CdMg2SSe2 (Imm2)

CdMg2SSe2 was modelled from CdZn2SSe2 (Imm2; itself made from ZnSe by substitution) by replacing Zn by Mg.

We optimised the atoms and lattice with plane-wave r2SCAN in VASP, keeping the symmetry. We then ran the hybrid HSE06 (VASP) on the result. For comparison we relaxed it with PBEsol (VASP) and the machine-learned potential MACE-MPA-0.

Computing times, on virtual CPUs of a shared Intel Xeon server
Method | k-points | One run
r2SCAN (VASP) | 9×9×9 | not given
r2SCAN (GPAW) | 9×9×9 | 8.3 min on 8 CPUs
PBEsol (VASP) | 9×9×9 | not given
HSE06 (VASP) | 5×5×5 | not given
MACE-MPA-0 | n/a | under 1 s on 1 CPU
One run is the wall time to compute the 6-atom cell from scratch, at fixed geometry with those k-points, plus any analysis of its bands, orbitals and charges, which differs between methods.

The formation energy's elemental references include the S8 molecule.

{"space_group": "Imm2 (No. 44)", "abc_angstrom": [4.191, 12.524, 5.907], "angles": [90, 90, 90], "sites": [["S", "2b", 0.5, 0, 0.2635], ["Mg", "4d", 0, 0.3379, 0.9937], ["Se", "4d", 0, 0.1701, 0.7434], ["Cd", "2a", 0, 0, 0.0123]]}

Mg has 1 S at 2.44 and 3 Se at 2.56 to 2.57 Å; Cd has 2 S at 2.57 and 2 Se at 2.66 Å.

At 0 K, MACE-MPA-0 finds no imaginary vibration in a supercell of 24 atoms.

Property | r2SCAN | HSE06 | PBEsol | MACE-MPA-0
Band gap (eV) | 2.63 | 3.08 | 1.96 | n/a
Formation energy (eV/atom) | −1.268 | n/a | −1.038 | −1.079
Volume per atom (Å³) | 25.84 | n/a | 25.60 | 26.81
Bulk modulus (GPa) | n/a | n/a | n/a | 47
Harmonic-mean electron mass (m_e) | 0.213 | n/a | 0.177 | n/a
Harmonic-mean hole mass (m_e) | 0.53 | n/a | 0.49 | n/a

In r2SCAN the gap is direct; the valence edge is mainly Se p and S p.